Computed properties of HfCo6Ga5 (Cmmm)

The starting structure is a calculated one from the Alexandria database (agm006101075).

Our DFT code relaxed the cell in r2SCAN, with our DFT code's soft PAW datasets, plane waves to 500 eV, Gaussian smearing of 0.1 eV. That geometry also served for the hybrid HSE06 (our DFT code). A copy was also relaxed with PBEsol (our DFT code) and the machine-learned potential PET-OMat-S.

Computing times, on virtual CPUs of a shared AMD EPYC server
Method | k-points | One run
r2SCAN (our DFT code) | 8×8×6 | 2.1 min on 2 CPUs
r2SCAN (VASP) | 8×8×6 | not given
PBEsol (our DFT code) | 8×8×6 | 58 s on 4 CPUs
HSE06 (our DFT code) | 8×8×6 | 1.8 min on 16 CPUs
HISS (our DFT code) | 8×8×6 | 2.4 min on 16 CPUs
PET-OMat-S | n/a | under 1 s on 1 CPU
PBEsol+DMFT (w2dynamics) | 10×6×10 | not given
One run is the wall time to compute the 12-atom cell from scratch, at fixed geometry with those k-points, plus any analysis of its bands, orbitals and charges, which differs between methods. DMFT's k-points and times are for primitive cells, which can have fewer atoms, and one run covers its bands and all the iterations of its loop.

r2SCAN tends to overstate a metal's moments. HSE06 tends to make a metal's bands too wide and its moments too large, so a GGA is often nearer to measurement. The density of states is a broadened average over interpolated bands, and can be 20% or more from the value at the Fermi level itself. The spins were started parallel, and another order may lie lower.

data_HfCo6Ga5
_symmetry_space_group_name_H-M 'Cmmm'
_symmetry_Int_Tables_number 65
_cell_length_a 4.113
_cell_length_b 12.326
_cell_length_c 5.81
_cell_angle_alpha 90
_cell_angle_beta 90
_cell_angle_gamma 90
loop_
_atom_site_label
_atom_site_fract_x
_atom_site_fract_y
_atom_site_fract_z
Co1 0 0.5 0.2646
Co2 0 0.1714 0.2567
Ga1 0 0 0.5
Ga2 0 0.3342 0
Ga3 0 0.335 0.5
Hf1 0 0 0

Property | r2SCAN | HSE06 | PBEsol | PET-OMat-S
Formation energy (eV/atom) | −0.257 | n/a | −0.379 | −0.332
Spin moment per atom (μB) | 0.27 | 0.46 | 0.11 | n/a
Volume per atom (Å³) | 12.27 | n/a | 12.05 | 12.57
Bulk modulus (GPa) | n/a | n/a | 193 | 165
Density of states within 0.4 eV of E_F (states/eV per atom) | 0.47 | 0.35 | 0.61 | n/a
Shear modulus (GPa) | n/a | n/a | 59 | 46

It has no band gap in r2SCAN, and the states at the Fermi level are mainly Co d. It has none in HSE06 or HISS either. Dynamical mean-field theory (PBEsol+DMFT in w2dynamics; U = 7.3 eV and J = 0.88 eV on Co d) describes the paramagnet at 600 K. Such results depend on U and J. The paramagnet is a Fermi liquid. It has a mass enhancement of 1.6 and no large unscreened d moment.

At 0 K, PBEsol finds no imaginary vibration at the zone centre.